Relaxed structures: Pt3Se5S

Sheets with different numbers of (0001) layers were taken from layered Pt3Se5S, stacked as in the bulk. Each sheet stands free in vacuum, and its atoms and in-plane lattice relaxed.

A sheet of Pt3Se5S (R3), 3 layers, relaxed in PBE+D3(BJ) (GPAW):
27
Lattice="6.4301 0 0 -3.215 5.5686 0 0 0 25.2123" pbc="T T F"
Se -1.058 1.886 6.393
Se 2.162 3.685 6.393
Se -1.104 5.566 6.393
Pt 6.399 0.001 7.723
Pt 3.23 1.829 7.723
Pt 0.017 3.739 7.723
S 4.287 0 8.888
Se 1.072 1.856 9.022
Se -2.143 3.712 9.019
Se 5.33 1.851 11.297
Se 2.154 3.74 11.297
Se -1.053 5.546 11.297
Pt 0.019 0.025 12.606
Pt 3.184 1.86 12.606
Pt 0.012 3.683 12.606
S 1.072 1.856 13.786
Se 4.287 0 13.904
Se -2.143 3.712 13.918
Se 2.151 0.023 16.189
Se -1.056 1.838 16.189
Se 2.12 3.708 16.189
Pt 3.232 1.879 17.485
Pt -0.028 3.716 17.485
Pt 3.226 5.543 17.485
S -2.143 3.712 18.674
Se 4.287 0 18.821
Se 1.072 1.856 18.812
